Crystal record: Zr3CuAu3Pb2 (P-62m)

Zr3CuAu3Pb2 was derived from Zr3Cu4Ge2 (P-62m) by replacing Ge by Pb, then replacing 75% of the Cu by Au in an ordered pattern.

PBEsol: plane-wave DFT (VASP), gave the structure
SevenNet-l3i5: machine-learned potential, relaxed for itself

Computing times, on virtual CPUs of a shared server
Method | k-points | One run
PBEsol (VASP) | 6×6×8 | 2.7 min on 2 CPUs
SevenNet-l3i5 | n/a | 1 s on 1 CPU
One run is the wall time to compute the 9-atom cell from scratch, at fixed geometry with those k-points, plus any analysis of its bands, orbitals and charges, which differs between methods.

A machine-learned potential finds that this structure, once disturbed, distorts and gains at least 7 meV per atom. The density of states is a broadened average over interpolated bands, and can be 20% or more from the value at the Fermi level itself.

The crystal is hexagonal (P-62m). Its primitive cell in fractional coordinates:
a, b, c = 7.072, 7.072, 4.075 Å; α, β, γ = 90°, 90°, 120°
Cu 0 0 0.5
Au 0.237 0 0
Au 0.763 0.763 0
Au 0 0.237 0
Pb 0.6667 0.3333 0
Pb 0.3333 0.6667 0
Zr 0 0.6092 0.5
Zr 0.3908 0.3908 0.5
Zr 0.6092 0 0.5

Property | PBEsol | SevenNet-l3i5
Formation energy (eV/atom) | −0.246 | −0.198
Volume per atom (Å³) | 19.61 | 20.83
Density of states within 0.4 eV of E_F (states/eV per atom) | 0.50 | n/a

It has no band gap in PBEsol, and the states at the Fermi level are mainly Zr d. The force field EAM has no result, as it relaxes the crystal to another structure.

At 0 K, SevenNet-l3i5 finds it unstable against strain.